Crystal record: IrNiCu2 (Cm)

This crystal was modelled from PtNiCu2 (Cm; itself made from Cu by substitution) by replacing Pt by Ir.

We optimised the atoms and lattice with plane-wave PBEsol, keeping the symmetry. For comparison we relaxed it with the machine-learned potential SevenNet-0.

Computing times, on virtual CPUs of a shared Intel Xeon (Granite Rapids) server
Method | k-points | One run
PBEsol | 14×14×8 | 2.5 min on 2 CPUs
r2SCAN | 14×14×8 | 3.4 min on 1 CPU
SevenNet-0 | n/a | under 1 s on 1 CPU
One run is the wall time to compute the 4-atom cell from scratch, at fixed geometry with those k-points, plus any analysis of its bands, orbitals and charges, which differs between methods.

The density of states is a broadened average over interpolated bands, and can be 20% or more from the value at the Fermi level itself. The properties listed below are for a state with no moment on Ni. The Fermi velocity is from interpolated bands, which at times puts it 10 to 20% too low.

The crystal is monoclinic (Cm). Its primitive cell in POSCAR format:
IrNiCu2
1.0
4.2279 -1.2968 -0.035
4.2279 1.2968 -0.035
-0.8044 0 4.3604
Ni Cu Ir
1 2 1
Direct
0.751 0.751 0.2637
0.0016 0.0016 0.9879
0.2504 0.2504 0.7664
0.497 0.497 0.482

Formation energy (eV/atom): PBEsol gives 0.098, SevenNet-0 gives 0.072
Volume per atom (Å³): PBEsol gives 11.94, SevenNet-0 gives 12.36
Bulk modulus (GPa): SevenNet-0 gives 189
Density of states at E_F (states/eV per atom): PBEsol gives 1.08
Mean Fermi velocity (10⁵ m/s): PBEsol gives 2.4

It has no band gap in PBEsol, and the states at the Fermi level are mainly Ir d and Ni d.

At 0 K, SevenNet-0 finds no imaginary vibration in a supercell of 32 atoms. In PBEsol it is unstable against its elements.